Relaxed structures: Ga3P2Sb

In Ga3P2Sb, one P atom in 12 (site 4 of 4) was replaced by S, Ge or As. All runs used one cell of 36 atoms, in which the atoms and the lattice relaxed.

Ga3P2Sb (P3m1), relaxed in PBE (VASP):
{"group": "P3m1", "cell": {"a": 4.049, "c": 20.085}, "sites": [["Ga", "1a", 0, 0, 0.1772], ["Ga", "1a", 0, 0, 0.4895], ["Ga", "1a", 0, 0, 0.8345], ["Ga", "1b", "1/3", "2/3", 0.0221], ["Ga", "1b", "1/3", "2/3", 0.3334], ["Ga", "1b", "1/3", "2/3", 0.645], ["P", "1a", 0, 0, 0.2967], ["P", "1a", 0, 0, 0.6098], ["P", "1b", "1/3", "2/3", 0.1401], ["P", "1b", "1/3", "2/3", 0.4531], ["Sb", "1a", 0, 0, 0.9666], ["Sb", "1b", "1/3", "2/3", 0.78]]}

S substituting for P (site 4 of 4) in Ga3P2Sb (P3m1), 1 in 12, relaxed in PBE (VASP):
{"group": "P31m", "cell": {"a": 7.055, "c": 19.989}, "sites": [["Ga", "1a", 0, 0, 0.0206], ["Ga", "1a", 0, 0, 0.3301], ["Ga", "1a", 0, 0, 0.6455], ["Ga", "2b", "1/3", "2/3", 0.0209], ["Ga", "2b", "1/3", "2/3", 0.3319], ["Ga", "2b", "1/3", "2/3", 0.6463], ["Ga", "3c", 0, 0.3327, 0.1762], ["Ga", "3c", 0, 0.333, 0.834], ["Ga", "3c", 0, 0.3486, 0.4914], ["P", "1a", 0, 0, 0.1399], ["P", "2b", "1/3", "2/3", 0.1402], ["P", "2b", "1/3", "2/3", 0.452], ["P", "3c", 0, 0.3333, 0.2972], ["P", "3c", 0, 0.3343, 0.6105], ["S", "1a", 0, 0, 0.4539], ["Sb", "1a", 0, 0, 0.7805], ["Sb", "2b", "1/3", "2/3", 0.7809], ["Sb", "3c", 0, 0.3336, 0.9671]]}

Ge substituting for P (site 4 of 4) in Ga3P2Sb (P3m1), 1 in 12, relaxed in PBE (VASP):
{"group": "P31m", "cell": {"a": 6.984, "c": 20.294}, "sites": [["Ga", "1a", 0, 0, 0.0249], ["Ga", "1a", 0, 0, 0.3332], ["Ga", "1a", 0, 0, 0.642], ["Ga", "2b", "1/3", "2/3", 0.0226], ["Ga", "2b", "1/3", "2/3", 0.3343], ["Ga", "2b", "1/3", "2/3", 0.6462], ["Ga", "3c", 0, 0.3307, 0.8354], ["Ga", "3c", 0, 0.336, 0.1781], ["Ga", "3c", 0, 0.3378, 0.4886], ["Ge", "1a", 0, 0, 0.4534], ["P", "1a", 0, 0, 0.141], ["P", "2b", "1/3", "2/3", 0.1388], ["P", "2b", "1/3", "2/3", 0.4531], ["P", "3c", 0, 0.335, 0.2951], ["P", "3c", 0, 0.3373, 0.6097], ["Sb", "1a", 0, 0, 0.7776], ["Sb", "2b", "1/3", "2/3", 0.7805], ["Sb", "3c", 0, 0.3313, 0.9667]]}

As substituting for P (site 4 of 4) in Ga3P2Sb (P3m1), 1 in 12, relaxed in PBE (VASP):
{"group": "P31m", "cell": {"a": 7.03, "c": 20.126}, "sites": [["As", "1a", 0, 0, 0.4533], ["Ga", "1a", 0, 0, 0.0224], ["Ga", "1a", 0, 0, 0.33], ["Ga", "1a", 0, 0, 0.6445], ["Ga", "2b", "1/3", "2/3", 0.0214], ["Ga", "2b", "1/3", "2/3", 0.333], ["Ga", "2b", "1/3", "2/3", 0.6467], ["Ga", "3c", 0, 0.332, 0.8348], ["Ga", "3c", 0, 0.3344, 0.1764], ["Ga", "3c", 0, 0.3426, 0.4908], ["P", "1a", 0, 0, 0.1402], ["P", "2b", "1/3", "2/3", 0.1392], ["P", "2b", "1/3", "2/3", 0.4529], ["P", "3c", 0, 0.3345, 0.2957], ["P", "3c", 0, 0.3354, 0.6109], ["Sb", "1a", 0, 0, 0.7796], ["Sb", "2b", "1/3", "2/3", 0.7812], ["Sb", "3c", 0, 0.3325, 0.9666]]}
